Relaxed structures: HfTi2Si3

In HfTi2Si3, every Ti atom was replaced by V or Nb. Each began in the structure of HfTi2Si3, and the atoms and the lattice relaxed within its symmetry.

HfV2Si3 (Cmmm), held on the lattice of HfTi2Si3, relaxed in PBEsol (VASP):
{"group": "Cmmm", "cell": {"a": 3.694, "b": 4.316, "c": 11.375}, "sites": [["Hf", "2b", 0, 0.5, 0], ["Si", "2d", 0, 0, 0.5], ["Si", "4k", 0, 0, 0.1874], ["V", "4l", 0, 0.5, 0.3438]]}
